Relaxed structures: Ga8Al3

One point defect at a time was put into Ga8Al3: Al vacancy (next to 1 Al and 11 Ga); Ga vacancy (site 2 of 4); Ga interstitial. The perfect cell has 44 atoms. Its lattice was held, and the atoms relaxed.

Ga8Al3 (C2/m), relaxed in PBEsol:
{"group": "C2/m", "cell": {"a": 8.902, "b": 3.999, "c": 11.063, "beta": 106.54}, "sites": [["Al", "2a", 0, 0, 0], ["Al", "4i", 0.0913, 0, 0.6347], ["Ga", "4i", 0.0452, 0.5, 0.8174], ["Ga", "4i", 0.136, 0.5, 0.4546], ["Ga", "4i", 0.1814, 0, 0.2724], ["Ga", "4i", 0.2287, 0.5, 0.0914]]}

A neutral Al vacancy (next to 1 Al and 11 Ga) in Ga8Al3 (C2/m), 44-atom cell, relaxed in PBEsol:
43
Lattice="0 -7.9979 0 8.9011 0 -0.1463 -2.9755 -3.999 10.6551" pbc="T T T"
Ga 6.22 -7.998 0.882
Ga 1.765 -5.99 0.916
Ga 6.227 -3.999 0.896
Ga 1.765 -2.008 0.916
Ga 7.96 -6.006 1.813
Ga 7.96 -1.992 1.813
Ga 3.489 -7.998 1.859
Ga 3.494 -3.999 1.856
Ga 5.229 -5.983 2.822
Ga 5.229 -2.015 2.822
Ga 0.811 -7.998 2.878
Ga 0.769 -3.999 2.924
Al 6.956 -7.998 3.756
Al 2.533 -5.97 3.836
Al 7.017 -3.999 3.785
Al 2.533 -2.028 3.836
Ga 4.221 -7.998 4.747
Ga 4.389 -3.999 4.818
Ga -0.198 -6.07 4.893
Ga -0.198 -1.928 4.893
Ga 6.115 -9.878 5.736
Ga 6.115 -6.118 5.736
Ga 1.606 -3.999 5.742
Ga 1.538 -7.998 5.79
Al 3.377 -9.999 6.677
Al 3.377 -5.997 6.677
Al -1.078 -3.999 6.743
Ga 5.174 -7.998 7.624
Ga 5.136 -3.999 7.647
Ga 0.635 -9.913 7.658
Ga 0.635 -6.083 7.658
Ga -1.976 -9.938 8.639
Ga 2.491 -7.998 8.639
Ga -1.976 -6.058 8.639
Ga 2.359 -3.999 8.579
Ga 4.179 -10.02 9.566
Ga -0.252 -7.998 9.6
Ga 4.179 -5.975 9.566
Ga -0.291 -3.999 9.606
Al 5.926 -7.998 10.504
Al 1.493 -10.004 10.571
Al 1.493 -5.992 10.571
Al -2.943 -3.999 10.617

A neutral Al vacancy (next to 1 Al and 11 Ga) in Ga8Al3 (C2/m), 44-atom cell, relaxed in r2SCAN:
43
Lattice="0 -7.9964 0 8.8874 0 -0.1426 -2.9665 -3.9982 10.6482" pbc="T T T"
Ga 6.208 -7.996 0.902
Ga 1.762 -5.991 0.92
Ga 6.237 -3.998 0.891
Ga 1.762 -2.005 0.92
Ga 7.955 -6.004 1.816
Ga 3.494 -3.998 1.84
Ga 7.955 -1.993 1.816
Ga 3.465 -7.996 1.88
Ga 5.22 -5.979 2.803
Ga 5.22 -2.017 2.803
Ga 0.789 -7.996 2.888
Ga 0.785 -3.998 2.915
Al 6.92 -7.996 3.781
Al 2.529 -5.976 3.837
Al 7.016 -3.998 3.776
Al 2.529 -2.021 3.837
Ga 4.21 -7.996 4.76
Ga 4.393 -3.998 4.8
Ga -0.209 -6.07 4.9
Ga -0.209 -1.927 4.9
Ga 6.093 -9.897 5.742
Ga 6.093 -6.096 5.742
Ga 1.624 -3.998 5.723
Ga 1.524 -7.996 5.797
Al 3.377 -10.003 6.661
Al 3.377 -5.99 6.661
Al -1.067 -3.998 6.725
Ga 5.169 -7.996 7.631
Ga 0.657 -9.937 7.662
Ga 0.657 -6.056 7.662
Ga 5.115 -3.998 7.668
Ga -1.959 -9.943 8.617
Ga 2.486 -7.996 8.623
Ga -1.959 -6.05 8.617
Ga 2.359 -3.998 8.587
Ga 4.174 -10.011 9.567
Ga -0.237 -7.996 9.58
Ga 4.174 -5.981 9.567
Ga -0.294 -3.998 9.615
Al 1.5 -10.004 10.573
Al -2.945 -7.996 10.625
Al 1.5 -5.988 10.573
Al -2.943 -3.998 10.609

A neutral Ga vacancy (site 2 of 4) in Ga8Al3 (C2/m), 44-atom cell, relaxed in PBEsol:
43
Lattice="0 -7.9979 0 8.9011 0 -0.1463 -2.9755 -3.999 10.6551" pbc="T T T"
Al 8.886 -3.999 -0.106
Ga 6.202 -7.998 0.832
Ga 1.819 -5.925 0.829
Ga 1.819 -2.073 0.829
Ga 6.25 -3.999 0.904
Ga 3.501 -7.998 1.825
Ga 7.979 -6.02 1.806
Ga 3.512 -3.999 1.766
Ga 7.979 -1.978 1.806
Ga 0.859 -7.998 2.794
Ga 5.254 -5.995 2.805
Ga 5.254 -2.003 2.805
Ga 0.817 -3.999 2.876
Al 6.993 -7.998 3.762
Al 2.55 -5.988 3.811
Al 7.021 -3.999 3.784
Al 2.55 -2.01 3.811
Ga 4.294 -7.998 4.747
Ga 4.299 -3.999 4.721
Ga -0.134 -6.021 4.833
Ga -0.134 -1.977 4.833
Ga 6.045 -10.014 5.724
Ga 6.045 -5.982 5.724
Ga 1.63 -7.998 5.776
Ga 1.586 -3.999 5.797
Al 3.351 -10.032 6.683
Al -1.127 -7.998 6.733
Al 3.351 -5.964 6.683
Al -1.042 -3.999 6.777
Ga 4.978 -7.998 7.64
Ga 5.257 -3.999 7.705
Ga 0.607 -9.907 7.791
Ga 0.607 -6.089 7.791
Ga 2.419 -3.999 8.59
Ga 2.291 -7.998 8.73
Ga -1.969 -9.79 8.781
Ga -1.969 -6.206 8.781
Ga 4.168 -10.007 9.544
Ga 4.168 -5.989 9.544
Ga -0.304 -3.999 9.585
Al 1.471 -9.975 10.553
Al 1.471 -6.021 10.553
Al -2.942 -3.999 10.644

A neutral Ga vacancy (site 2 of 4) in Ga8Al3 (C2/m), 44-atom cell, relaxed in r2SCAN:
43
Lattice="0 -7.9964 0 8.8874 0 -0.1426 -2.9665 -3.9982 10.6482" pbc="T T T"
Al 8.847 -3.998 -0.062
Ga 6.25 -7.996 0.836
Ga 1.832 -5.935 0.819
Ga 1.832 -2.062 0.819
Ga 6.224 -3.998 0.923
Ga 3.507 -3.998 1.73
Ga 3.529 -7.996 1.817
Ga 7.965 -6.016 1.855
Ga 7.965 -1.98 1.855
Ga 0.888 -7.996 2.713
Ga 5.241 -5.999 2.81
Ga 0.852 -3.998 2.841
Ga 5.241 -1.998 2.81
Al 6.961 -7.996 3.794
Al 2.532 -6.009 3.829
Al 7.022 -3.998 3.776
Al 2.532 -1.988 3.829
Ga 4.308 -3.998 4.657
Ga 4.27 -7.996 4.767
Ga -0.14 -6.035 4.834
Ga -0.14 -1.961 4.834
Ga 6.03 -10.017 5.74
Ga 6.03 -5.975 5.74
Ga 1.63 -3.998 5.737
Ga 1.599 -7.996 5.818
Al 3.355 -10.03 6.659
Al 3.355 -5.963 6.659
Al -0.986 -3.998 6.705
Al -1.167 -7.996 6.759
Ga 4.911 -7.996 7.692
Ga 5.308 -3.998 7.683
Ga 0.579 -9.898 7.813
Ga 0.579 -6.095 7.813
Ga 2.462 -3.998 8.509
Ga -1.994 -9.775 8.811
Ga 2.238 -7.996 8.766
Ga -1.994 -6.218 8.811
Ga 4.15 -10.014 9.547
Ga 4.15 -5.979 9.547
Ga -0.272 -3.998 9.517
Al 1.498 -10.019 10.558
Al 1.498 -5.974 10.558
Al -2.913 -3.998 10.605

A neutral Ga interstitial in Ga8Al3 (C2/m), 44-atom cell, relaxed in PBEsol:
45
Lattice="0 -7.9979 0 8.9011 0 -0.1463 -2.9755 -3.999 10.6551" pbc="T T T"
Al 0.031 -7.584 0.127
Al 0.033 -4.481 0.121
Al 4.179 -2.024 0.093
Ga 6.208 -8.023 0.767
Ga 6.215 -4.014 0.761
Ga 2.054 -6.025 0.903
Ga 1.688 -2.018 1.238
Ga 7.815 -2.02 1.759
Ga 3.564 -8.039 1.922
Ga 3.56 -4.003 1.916
Ga 7.886 -6.021 1.971
Ga 5.295 -6.015 2.654
Ga 0.824 -7.97 2.846
Ga 0.822 -4.067 2.841
Ga 5.215 -2.025 2.864
Al 6.976 -8.071 3.681
Al 2.641 -6.017 3.725
Al 6.979 -3.968 3.682
Al 2.544 -2.024 3.894
Ga -0.123 -2.019 4.603
Ga 4.339 -8.03 4.725
Ga -0.042 -6.017 4.723
Ga 4.339 -4.01 4.731
Ga 6.159 -6.018 5.384
Ga 5.965 -10.017 5.736
Ga 1.685 -8.01 5.661
Ga 1.684 -4.032 5.665
Al -1.028 -8.154 6.474
Al 3.596 -6.025 6.483
Al -1.024 -3.873 6.474
Al 3.375 -10.02 6.659
Ga 0.632 -10.007 7.524
Ga 1.064 -6.025 7.513
Ga 5.162 -7.948 7.701
Ga 5.156 -4.105 7.706
Ga -1.477 -6.011 7.874
Ga -1.945 -10.024 8.538
Ga 2.32 -8.182 8.563
Ga 2.299 -3.852 8.553
Ga 4.145 -10.031 9.401
Ga 3.504 -6.008 9.428
Ga -0.341 -7.975 9.573
Ga -0.34 -4.064 9.582
Ga 6 -6.036 9.731
Al 1.535 -10.016 10.506
